Relaxed structures: PbSi2Ge3

Films of PbSi2Ge3 with (11-20) faces were cut to different thicknesses. Each has the bulk's composition, and bare surfaces. Indices refer to the conventional cell of the ordered crystal (P3m1). On the cubic axes of the simpler crystal in which Si and Pb aren't told apart, (11-20) is of the type {110}. The in-plane lattice was held at the bulk's, and all atoms relaxed.

PbSi2Ge3 (P3m1), relaxed in PBE (GPAW):
{"group": "P3m1", "cell": {"a": 4.127, "c": 10.34}, "sites": [["Ge", "1a", 0, 0, 0.2227], ["Ge", "1b", "1/3", "2/3", 0.6061], ["Ge", "1c", "2/3", "1/3", 0.9154], ["Pb", "1b", "1/3", "2/3", 0.338], ["Si", "1a", 0, 0, 0.9891], ["Si", "1c", "2/3", "1/3", 0.6787]]}

The (11-20) surface of PbSi2Ge3 (P3m1), 4.1 Å film, relaxed in PBE (GPAW):
12
Lattice="10.3406 0 0 0 7.1474 0 0 0 15.0632" pbc="T T F"
Ge 7.747 3.806 5.927
Pb 7.37 0.838 6.256
Ge 0.869 6.055 6.808
Si 9.891 4.007 6.956
Ge 4.603 0.662 7.081
Si 3.128 2.501 7.314
Si 3.128 6.074 7.749
Ge 4.603 4.235 7.982
Si 9.891 0.434 8.107
Ge 0.869 2.481 8.255
Pb 7.37 4.411 8.807
Ge 7.747 0.232 9.136

The (11-20) surface of PbSi2Ge3 (P3m1), 6.2 Å film, relaxed in PBE (GPAW):
18
Lattice="10.3406 0 0 0 7.1474 0 0 0 17.1265" pbc="T T F"
Ge 8.171 3.78 5.949
Ge 3.895 1.235 6.167
Pb 6.686 1.466 6.602
Ge 1.006 5.805 7.083
Si 10.175 3.69 7.304
Si 3.405 6.277 7.32
Si 10.179 0.121 8.563
Si 3.605 1.861 8.563
Ge 1.139 2.09 8.563
Pb 7.119 4.337 8.563
Ge 4.297 4.371 8.563
Ge 7.805 7.04 8.563
Si 10.175 3.69 9.822
Si 3.405 6.277 9.807
Ge 1.006 5.805 10.044
Pb 6.686 1.466 10.524
Ge 3.895 1.235 10.959
Ge 8.171 3.78 11.178

The (11-20) surface of PbSi2Ge3 (P3m1), 8.3 Å film, relaxed in PBE (GPAW):
24
Lattice="10.3406 0 0 0 7.1474 0 0 0 19.1897" pbc="T T F"
Ge 8.185 3.764 5.748
Ge 3.919 1.196 6.41
Ge 0.848 5.923 6.457
Pb 6.758 1.52 6.615
Si 10.253 3.73 7.018
Si 3.128 6.181 7.238
Pb 7.075 4.55 8.33
Si 0.127 7.038 8.543
Ge 8.044 7.131 8.487
Ge 0.912 2.233 8.642
Si 3.389 2.221 8.611
Ge 4.234 4.545 8.577
Ge 0.912 5.807 10.548
Ge 4.234 0.971 10.612
Si 0.127 3.464 10.647
Si 3.389 5.795 10.579
Ge 8.044 3.558 10.702
Pb 7.075 0.976 10.859
Si 3.128 2.607 11.952
Si 10.253 0.156 12.172
Pb 6.758 5.094 12.574
Ge 0.848 2.35 12.732
Ge 3.919 4.77 12.779
Ge 8.185 0.19 13.442
